Computed properties of CaHgZnTe3 (P3m1)

CaHgZnTe3 was modelled from MgHgZnTe3 (P3m1; itself made from HgTe by substitution) by replacing Mg by Ca.

Method
Structure relaxed by PBEsol in the program VASP. Also run on that structure: the hybrid HSE06@PBE (GPAW) and MS2 (GPAW).

Computing times, on virtual CPUs of a shared Intel Xeon server
Method | k-points | One run
PBEsol (VASP) | 7×7×2 | not given
MS2 (GPAW) | 7×7×2 | 7 min on 2 CPUs
HSE06@PBE (GPAW) | 4×4×1 | 87 s on 2 CPUs
One run is the wall time to compute the 6-atom cell from scratch, at fixed geometry with those k-points, plus any analysis of its bands, orbitals and charges, which differs between methods.

A machine-learned potential finds that this structure, once disturbed, distorts and gains at least 46 meV per atom. Spin-orbit coupling is left out of the properties listed below, though the crystal holds Hg and Te.

Structure
The crystal is trigonal (P3m1). Its primitive cell in JSON:
{"lattice_angstrom": [[4.529, 0.0, 0.0], [-2.2645, 3.9222, 0.0], [0.0, 0.0, 11.6919]], "species": ["Ca", "Zn", "Te", "Te", "Te", "Hg"], "fractional": [[0.3333, 0.6667, 0.6677], [0.6667, 0.3333, 0.3231], [0.0, 0.0, 0.2598], [0.6667, 0.3333, 0.5487], [0.3333, 0.6667, 0.9302], [0.0, 0.0, 0.0205]]}

Properties
Band gap (eV): PBEsol gives 0.40, HSE06@PBE gives 1.15, MS2 gives 0.68
Formation energy (eV/atom): PBEsol gives −0.564
Volume per atom (Å³): PBEsol gives 34.62
Harmonic-mean electron mass (m_e): PBEsol gives 0.058
Harmonic-mean hole mass (m_e): PBEsol gives 0.28
Highest TO phonon at Γ (cm⁻¹): PBEsol gives 218

In PBEsol the gap is nearly direct; the valence edge is mainly Te p; the conduction edge is mainly Te s, Hg s and Zn s.

Stability
At 0 K, PBEsol finds it unstable against strain.